Relaxed structures: CsRbHfF6

A uniaxial stress strained CsRbHfF6 along [11-20]. Positive strain is tensile. The atoms and the rest of the lattice relaxed, so that the only stress is the imposed one.

CsRbHfF6 (P3m1), relaxed in PBE (Quantum ESPRESSO):
{"group": "P3m1", "cell": {"a": 6.387, "c": 5.071}, "sites": [["Cs", "1c", "2/3", "1/3", 0.3081], ["F", "3d", 0.1525, 0.305, 0.2228], ["F", "3d", 0.303, 0.1515, 0.7816], ["Hf", "1a", 0, 0, 0.003], ["Rb", "1b", "1/3", "2/3", 0.6757]]}

CsRbHfF6 (P3m1), +1% uniaxial strain along [11-20], relaxed in PBE (Quantum ESPRESSO):
{"group": "Cm", "cell": {"a": 11.021, "b": 6.451, "c": 5.058, "beta": 90.2}, "sites": [["Cs", "2a", 0.1661, 0.5, 0.3076], ["F", "2a", 0.1535, 0, 0.2238], ["F", "2a", 0.3478, 0.5, 0.781], ["F", "4b", 0.0761, 0.2252, 0.7816], ["F", "4b", 0.4239, 0.273, 0.2228], ["Hf", "2a", 0.0001, 0, 0.003], ["Rb", "2a", 0.3325, 0, 0.6758]]}

CsRbHfF6 (P3m1), +2% uniaxial strain along [11-20], relaxed in PBE (Quantum ESPRESSO):
{"group": "Cm", "cell": {"a": 10.98, "b": 6.515, "c": 5.048, "beta": 90.34}, "sites": [["Cs", "2a", 0.1654, 0.5, 0.3074], ["F", "2a", 0.1544, 0, 0.2243], ["F", "2a", 0.3471, 0.5, 0.7808], ["F", "4b", 0.0765, 0.2231, 0.7815], ["F", "4b", 0.4241, 0.2748, 0.2231], ["Hf", "2a", 0.0002, 0, 0.0031], ["Rb", "2a", 0.3315, 0, 0.6752]]}

CsRbHfF6 (P3m1), +3% uniaxial strain along [11-20], relaxed in PBE (Quantum ESPRESSO):
{"group": "Cm", "cell": {"a": 10.942, "b": 6.579, "c": 5.038, "beta": 90.48}, "sites": [["Cs", "2a", 0.1649, 0.5, 0.307], ["F", "2a", 0.1554, 0, 0.2248], ["F", "2a", 0.3465, 0.5, 0.7805], ["F", "4b", 0.0769, 0.2211, 0.7814], ["F", "4b", 0.4242, 0.2766, 0.2231], ["Hf", "2a", 0.0004, 0, 0.0031], ["Rb", "2a", 0.3306, 0, 0.6756]]}

CsRbHfF6 (P3m1), +3% uniaxial strain along [11-20], other dimensions held, relaxed in PBE (Quantum ESPRESSO):
{"group": "Cm", "cell": {"a": 11.062, "b": 6.579, "c": 5.07, "beta": 90.0}, "sites": [["Cs", "2a", 0.1653, 0.5, 0.3078], ["F", "2a", 0.1534, 0, 0.2225], ["F", "2a", 0.3483, 0.5, 0.784], ["F", "4b", 0.0767, 0.2209, 0.7823], ["F", "4b", 0.4248, 0.2769, 0.2239], ["Hf", "2a", 0.0003, 0, 0.0035], ["Rb", "2a", 0.3297, 0, 0.6698]]}
